Computed properties of Ba2ZrTiSe6 (Pmm2)

Ba2ZrTiSe6 was derived from Ba2ZrTiO6 (Pmm2; itself made from BaTiO3 by substitution) by replacing O by Se.

Structure relaxed by PBE in the program VASP. Relaxed separately: the machine-learned potential SevenNet-l3i5.

Computing times, on virtual CPUs of a shared server
Method | k-points | One run
PBE (VASP) | 6×3×6 | 3.8 min on 2 CPUs
r2SCAN (VASP) | 6×3×6 | 4.6 min on 4 CPUs
SevenNet-l3i5 | n/a | under 1 s on 1 CPU
One run is the wall time to compute the 10-atom cell from scratch, at fixed geometry with those k-points, plus any analysis of its bands, orbitals and charges, which differs between methods.

A machine-learned potential finds that this structure, once disturbed, distorts and gains at least 38 meV per atom. The density of states is a broadened average over interpolated bands, and can be 20% or more from the value at the Fermi level itself. The orbitals' densities at the program's own Fermi level add up to more than the PBE density of states. Two such values in three are over 10% too low, and some by half.

The crystal is orthorhombic, Pmm2 (No. 25), with a = 5.186 Å, b = 10.255 Å, c = 5.280 Å. Its sites are Se 1c (1/2, 0, 0.937), 2g (0, 0.2421, 0.945), 1a (0, 0, 0.423), 1d (1/2, 1/2, 0.953), 1b (0, 1/2, 0.432); Ti 1a (0, 0, 0.870); Zr 1b (0, 1/2, 0.917); Ba 2h (1/2, 0.2458, 0.429).

At 0 K, SevenNet-l3i5 finds it unstable, with imaginary vibration at the zone centre (down to 74i cm⁻¹).

Property | Method and value
Formation energy (eV/atom) | PBE gives −1.495, SevenNet-l3i5 gives −1.508
Volume per atom (Å³) | PBE gives 28.08, SevenNet-l3i5 gives 28.33
Density of states at E_F (states/eV per atom) | PBE gives 0.11

It has no band gap in PBE, and the states at the Fermi level are mainly Se p and Ti d.